Relaxed structures: CdHg2STe2

In CdHg2STe2, every Cd atom was replaced by Mg, Zn or Pb. Each began in the structure of CdHg2STe2, and the atoms and the lattice relaxed within its symmetry.

CdHg2STe2 (P3m1), relaxed in PBEsol (VASP):
{"group": "P3m1", "cell": {"a": 4.461, "c": 10.899}, "sites": [["Cd", "1a", 0, 0, 0.0208], ["Hg", "1b", "1/3", "2/3", 0.6688], ["Hg", "1c", "2/3", "1/3", 0.3128], ["S", "1a", 0, 0, 0.2516], ["Te", "1b", "1/3", "2/3", 0.9246], ["Te", "1c", "2/3", "1/3", 0.5712]]}

CdHg2STe2 (P3m1), relaxed in r2SCAN (VASP):
{"group": "P3m1", "cell": {"a": 4.505, "c": 10.993}, "sites": [["Cd", "1a", 0, 0, 0.0205], ["Hg", "1b", "1/3", "2/3", 0.6688], ["Hg", "1c", "2/3", "1/3", 0.3134], ["S", "1a", 0, 0, 0.2511], ["Te", "1b", "1/3", "2/3", 0.9247], ["Te", "1c", "2/3", "1/3", 0.5714]]}

CdHg2STe2 (P3m1), relaxed in LDA (CP2K):
{"group": "P3m1", "cell": {"a": 4.425, "c": 10.826}, "sites": [["Cd", "1a", 0, 0, 0.0214], ["Hg", "1b", "1/3", "2/3", 0.6691], ["Hg", "1c", "2/3", "1/3", 0.3115], ["S", "1a", 0, 0, 0.2526], ["Te", "1b", "1/3", "2/3", 0.9249], ["Te", "1c", "2/3", "1/3", 0.5705]]}

PbHg2STe2 (P3m1), unstable to distortion according to a learned potential, relaxed in r2SCAN (VASP):
{"group": "P3m1", "cell": {"a": 4.483, "c": 12.136}, "sites": [["Hg", "1b", "1/3", "2/3", 0.6524], ["Hg", "1c", "2/3", "1/3", 0.3305], ["Pb", "1a", 0, 0, 0.0263], ["S", "1a", 0, 0, 0.28], ["Te", "1b", "1/3", "2/3", 0.891], ["Te", "1c", "2/3", "1/3", 0.5698]]}

PbHg2STe2 (P3m1), unstable to distortion according to a learned potential, relaxed in LDA (CP2K):
{"group": "P3m1", "cell": {"a": 4.389, "c": 11.9}, "sites": [["Hg", "1b", "1/3", "2/3", 0.6549], ["Hg", "1c", "2/3", "1/3", 0.328], ["Pb", "1a", 0, 0, 0.0281], ["S", "1a", 0, 0, 0.2789], ["Te", "1b", "1/3", "2/3", 0.8925], ["Te", "1c", "2/3", "1/3", 0.5676]]}

ZnHg2STe2 (P3m1), held on the lattice of CdHg2STe2, relaxed in PBEsol (VASP):
{"group": "P3m1", "cell": {"a": 4.461, "c": 10.899}, "sites": [["Hg", "1b", "1/3", "2/3", 0.6783], ["Hg", "1c", "2/3", "1/3", 0.308], ["S", "1a", 0, 0, 0.2345], ["Te", "1b", "1/3", "2/3", 0.9385], ["Te", "1c", "2/3", "1/3", 0.5707], ["Zn", "1a", 0, 0, 0.02]]}

ZnHg2STe2 (P3m1), held on the lattice of CdHg2STe2, relaxed in r2SCAN (VASP):
{"group": "P3m1", "cell": {"a": 4.505, "c": 10.993}, "sites": [["Hg", "1b", "1/3", "2/3", 0.6786], ["Hg", "1c", "2/3", "1/3", 0.3082], ["S", "1a", 0, 0, 0.2335], ["Te", "1b", "1/3", "2/3", 0.9388], ["Te", "1c", "2/3", "1/3", 0.5703], ["Zn", "1a", 0, 0, 0.0206]]}
